Relaxed structures: BaSrLa2CoTe2O12

In BaSrLa2CoTe2O12, every Ba atom was replaced by Ca or Pb. Each began in the structure of BaSrLa2CoTe2O12, and the atoms and the lattice relaxed within its symmetry.

SrCaLa2CoTe2O12 (R3), spin-polarized, relaxed in PBEsol:
{"group": "R3", "cell": {"a": 5.605, "c": 26.598}, "sites": [["Ca", "3a", 0, 0, 0.1463], ["Co", "3a", 0, 0, 0.0015], ["La", "3a", 0, 0, 0.2896], ["La", "3a", 0, 0, 0.7111], ["O", "9b", 0.0046, 0.564, 0.8796], ["O", "9b", 0.0211, 0.4444, 0.2934], ["O", "9b", 0.0759, 0.3335, 0.4526], ["O", "9b", 0.1067, 0.7448, 0.0382], ["Sr", "3a", 0, 0, 0.8602], ["Te", "3a", 0, 0, 0.4192], ["Te", "3a", 0, 0, 0.5808]]}

SrCaLa2CoTe2O12 (R3), spin-polarized, relaxed in r2SCAN:
{"group": "R3", "cell": {"a": 5.627, "c": 26.759}, "sites": [["Ca", "3a", 0, 0, 0.1466], ["Co", "3a", 0, 0, 0.0014], ["La", "3a", 0, 0, 0.2892], ["La", "3a", 0, 0, 0.7115], ["O", "9b", 0.0007, 0.5599, 0.8798], ["O", "9b", 0.0042, 0.413, 0.119], ["O", "9b", 0.0242, 0.4484, 0.2929], ["O", "9b", 0.1096, 0.7447, 0.0387], ["Sr", "3a", 0, 0, 0.86], ["Te", "3a", 0, 0, 0.4189], ["Te", "3a", 0, 0, 0.581]]}

SrCaLa2CoTe2O12 (R3), spin-polarized, relaxed in r2SCAN+rVV10:
{"group": "R3", "cell": {"a": 5.608, "c": 26.587}, "sites": [["Ca", "3a", 0, 0, 0.1458], ["Co", "3a", 0, 0, 0.0014], ["La", "3a", 0, 0, 0.2891], ["La", "3a", 0, 0, 0.7116], ["O", "9b", 0.0022, 0.5589, 0.8793], ["O", "9b", 0.0023, 0.4139, 0.1195], ["O", "9b", 0.0229, 0.4495, 0.2926], ["O", "9b", 0.1106, 0.7469, 0.039], ["Sr", "3a", 0, 0, 0.8608], ["Te", "3a", 0, 0, 0.4194], ["Te", "3a", 0, 0, 0.5805]]}

SrPbLa2CoTe2O12 (R3), spin-polarized, relaxed in PBEsol:
{"group": "R3", "cell": {"a": 5.646, "c": 26.919}, "sites": [["Co", "3a", 0, 0, 0.0006], ["La", "3a", 0, 0, 0.2897], ["La", "3a", 0, 0, 0.7107], ["O", "9b", 0.0019, 0.5674, 0.8818], ["O", "9b", 0.0243, 0.443, 0.2949], ["O", "9b", 0.1076, 0.3354, 0.4516], ["O", "9b", 0.1105, 0.7501, 0.0378], ["Pb", "3a", 0, 0, 0.1419], ["Sr", "3a", 0, 0, 0.8587], ["Te", "3a", 0, 0, 0.4174], ["Te", "3a", 0, 0, 0.5826]]}

SrPbLa2CoTe2O12 (R3), spin-polarized, relaxed in r2SCAN:
{"group": "R3", "cell": {"a": 5.669, "c": 27.063}, "sites": [["Co", "3a", 0, 0, 0.9993], ["La", "3a", 0, 0, 0.2888], ["La", "3a", 0, 0, 0.7107], ["O", "9b", 0.0021, 0.5647, 0.1181], ["O", "9b", 0.03, 0.5823, 0.295], ["O", "9b", 0.1091, 0.3355, 0.2152], ["O", "9b", 0.1138, 0.3606, 0.039], ["Pb", "3a", 0, 0, 0.8578], ["Sr", "3a", 0, 0, 0.1413], ["Te", "3a", 0, 0, 0.4172], ["Te", "3a", 0, 0, 0.5828]]}

SrPbLa2CoTe2O12 (R3), spin-polarized, relaxed in r2SCAN+rVV10:
{"group": "R3", "cell": {"a": 5.648, "c": 26.856}, "sites": [["Co", "3a", 0, 0, 0.9992], ["La", "3a", 0, 0, 0.2886], ["La", "3a", 0, 0, 0.7107], ["O", "9b", 0.0001, 0.5608, 0.1188], ["O", "9b", 0.0291, 0.5799, 0.2948], ["O", "9b", 0.1112, 0.3337, 0.2145], ["O", "9b", 0.1153, 0.359, 0.0394], ["Pb", "3a", 0, 0, 0.8585], ["Sr", "3a", 0, 0, 0.1402], ["Te", "3a", 0, 0, 0.4179], ["Te", "3a", 0, 0, 0.5822]]}

SrPbLa2CoTe2O12 (R3), held on the lattice of BaSrLa2CoTe2O12, spin-polarized, relaxed in HSE06:
{"group": "R3", "cell": {"a": 5.686, "c": 27.387}, "sites": [["Co", "3a", 0, 0, 0.9996], ["La", "3a", 0, 0, 0.2893], ["La", "3a", 0, 0, 0.7106], ["O", "9b", 0.0072, 0.5748, 0.1165], ["O", "9b", 0.0339, 0.5892, 0.2955], ["O", "9b", 0.1038, 0.34, 0.2167], ["O", "9b", 0.1108, 0.366, 0.0382], ["Pb", "3a", 0, 0, 0.8565], ["Sr", "3a", 0, 0, 0.1435], ["Te", "3a", 0, 0, 0.4158], ["Te", "3a", 0, 0, 0.5842]]}

SrPbLa2CoTe2O12 (R3), held on the lattice of BaSrLa2CoTe2O12, spin-polarized, relaxed in PBEsol:
{"group": "R3", "cell": {"a": 5.662, "c": 27.136}, "sites": [["Co", "3a", 0, 0, 0.9994], ["La", "3a", 0, 0, 0.2896], ["La", "3a", 0, 0, 0.7102], ["O", "9b", 0.0008, 0.4378, 0.8823], ["O", "9b", 0.0277, 0.5848, 0.2958], ["O", "9b", 0.0982, 0.7644, 0.4509], ["O", "9b", 0.1088, 0.3588, 0.038], ["Pb", "3a", 0, 0, 0.8575], ["Sr", "3a", 0, 0, 0.1422], ["Te", "3a", 0, 0, 0.4168], ["Te", "3a", 0, 0, 0.5832]]}

SrPbLa2CoTe2O12 (R3), held on the lattice of BaSrLa2CoTe2O12, spin-polarized, relaxed in r2SCAN:
{"group": "R3", "cell": {"a": 5.687, "c": 27.349}, "sites": [["Co", "3a", 0, 0, 0.9994], ["La", "3a", 0, 0, 0.2891], ["La", "3a", 0, 0, 0.7106], ["O", "9b", 0.0038, 0.5682, 0.1173], ["O", "9b", 0.0308, 0.5843, 0.2953], ["O", "9b", 0.1068, 0.3371, 0.2159], ["O", "9b", 0.1127, 0.362, 0.0386], ["Pb", "3a", 0, 0, 0.8572], ["Sr", "3a", 0, 0, 0.1423], ["Te", "3a", 0, 0, 0.4165], ["Te", "3a", 0, 0, 0.5835]]}

SrPbLa2CoTe2O12 (R3), held on the lattice of BaSrLa2CoTe2O12, spin-polarized, relaxed in r2SCAN+rVV10:
{"group": "R3", "cell": {"a": 5.666, "c": 27.159}, "sites": [["Co", "3a", 0, 0, 0.9994], ["La", "3a", 0, 0, 0.2889], ["La", "3a", 0, 0, 0.7106], ["O", "9b", 0.0018, 0.5642, 0.118], ["O", "9b", 0.0298, 0.5818, 0.295], ["O", "9b", 0.1091, 0.3352, 0.2153], ["O", "9b", 0.1141, 0.3604, 0.039], ["Pb", "3a", 0, 0, 0.8578], ["Sr", "3a", 0, 0, 0.1413], ["Te", "3a", 0, 0, 0.4171], ["Te", "3a", 0, 0, 0.5829]]}
